Relaxed structures: SrLa5Ag6

The outermost plane of Ag on both faces of a (010) film of SrLa5Ag6 was replaced by Mg, Cu or Au. The film has 12 atoms in its cell. They relaxed, at the in-plane lattice that an earlier step gave it.

A (010) film of SrLa5Ag6, about 8 Å thick ({110} on the underlying cubic axes), relaxed in PBEsol (our DFT code):
12
Lattice="7.5012 0 0 0 5.3273 0 0 0 18.4862" pbc="T T F"
La 3.751 0 6.504
La 0 0 6.69
Ag 1.923 2.664 6.739
Ag 5.578 2.664 6.739
Ag 2.068 0 9.243
Ag 5.433 0 9.243
Sr 0 2.664 9.243
La 3.751 2.664 9.243
Ag 1.923 2.664 11.747
Ag 5.578 2.664 11.747
La 0 0 11.796
La 3.751 0 11.982

A (010) film of SrLa5Ag6, about 8 Å thick ({110} on the underlying cubic axes), relaxed in vdW-DF-cx (SIESTA):
12
Lattice="7.5012 0 0 0 5.3273 0 0 0 18.4862" pbc="T T F"
La 3.751 0 6.494
La 0 0 6.674
Ag 1.914 2.664 6.702
Ag 5.587 2.664 6.702
Ag 2.035 0 9.243
Ag 5.466 0 9.243
Sr 0 2.664 9.243
La 3.751 2.664 9.243
La 0 0 11.813
Ag 1.914 2.664 11.784
Ag 5.587 2.664 11.784
La 3.751 0 11.992

A (010) film of SrLa5Ag6, about 8 Å thick ({110} on the underlying cubic axes), with Mg for the outermost Ag, relaxed in PBEsol (our DFT code):
12
Lattice="7.5012 0 0 0 5.3273 0 0 0 18.4769" pbc="T T F"
Mg 1.911 2.664 6.129
Mg 5.59 2.664 6.129
La 0 0 6.69
La 3.751 0 6.772
Ag 1.868 0 9.238
Ag 5.633 0 9.238
Sr 0 2.664 9.238
La 3.751 2.664 9.238
La 3.751 0 11.705
La 0 0 11.787
Mg 1.911 2.664 12.348
Mg 5.59 2.664 12.348

A (010) film of SrLa5Ag6, about 8 Å thick ({110} on the underlying cubic axes), with Mg for the outermost Ag, relaxed in vdW-DF-cx (SIESTA):
12
Lattice="7.5012 0 0 0 5.3273 0 0 0 18.4769" pbc="T T F"
Mg 1.935 2.664 5.996
Mg 5.566 2.664 5.996
La 0 0 6.643
La 3.751 0 6.775
Ag 1.824 0 9.238
Ag 5.678 0 9.238
Sr 0 2.664 9.238
La 3.751 2.664 9.238
La 3.751 0 11.702
La 0 0 11.834
Mg 1.935 2.664 12.481
Mg 5.566 2.664 12.481

A (010) film of SrLa5Ag6, about 8 Å thick ({110} on the underlying cubic axes), with Cu for the outermost Ag, relaxed in PBEsol (our DFT code):
12
Lattice="7.5012 0 0 0 5.3273 0 0 0 18.4769" pbc="T T F"
La 3.751 0 6.565
La 0 0 6.742
Cu 2.018 2.664 6.912
Cu 5.483 2.664 6.912
Ag 2.032 0 9.238
Ag 5.469 0 9.238
Sr 0 2.664 9.238
La 3.751 2.664 9.238
Cu 2.018 2.664 11.565
Cu 5.483 2.664 11.565
La 0 0 11.735
La 3.751 0 11.911

A (010) film of SrLa5Ag6, about 8 Å thick ({110} on the underlying cubic axes), with Cu for the outermost Ag, relaxed in vdW-DF-cx (SIESTA):
12
Lattice="7.5012 0 0 0 5.3273 0 0 0 18.4769" pbc="T T F"
La 3.751 0 6.542
La 0 0 6.716
Cu 2.036 2.664 6.864
Cu 5.466 2.664 6.864
Ag 2.019 0 9.238
Ag 5.483 0 9.238
Sr 0 2.664 9.238
La 3.751 2.664 9.238
Cu 2.036 2.664 11.613
Cu 5.466 2.664 11.613
La 0 0 11.761
La 3.751 0 11.935

A (010) film of SrLa5Ag6, about 8 Å thick ({110} on the underlying cubic axes), with Au for the outermost Ag, relaxed in PBEsol (our DFT code):
12
Lattice="7.5012 0 0 0 5.3273 0 0 0 18.4769" pbc="T T F"
La 3.751 0 6.495
La 0 0 6.667
Au 1.933 2.664 6.821
Au 5.569 2.664 6.821
Ag 2.059 0 9.238
Ag 5.442 0 9.238
Sr 0 2.664 9.238
La 3.751 2.664 9.238
Au 1.933 2.664 11.656
Au 5.569 2.664 11.656
La 0 0 11.81
La 3.751 0 11.982

A (010) film of SrLa5Ag6, about 8 Å thick ({110} on the underlying cubic axes), with Au for the outermost Ag, relaxed in vdW-DF-cx (SIESTA):
12
Lattice="7.5012 0 0 0 5.3273 0 0 0 18.4769" pbc="T T F"
La 3.751 0 6.487
La 0 0 6.659
Au 1.939 2.664 6.792
Au 5.562 2.664 6.792
Ag 2.037 0 9.238
Ag 5.464 0 9.238
Sr 0 2.664 9.238
La 3.751 2.664 9.238
Au 1.939 2.664 11.685
Au 5.562 2.664 11.685
La 0 0 11.818
La 3.751 0 11.99
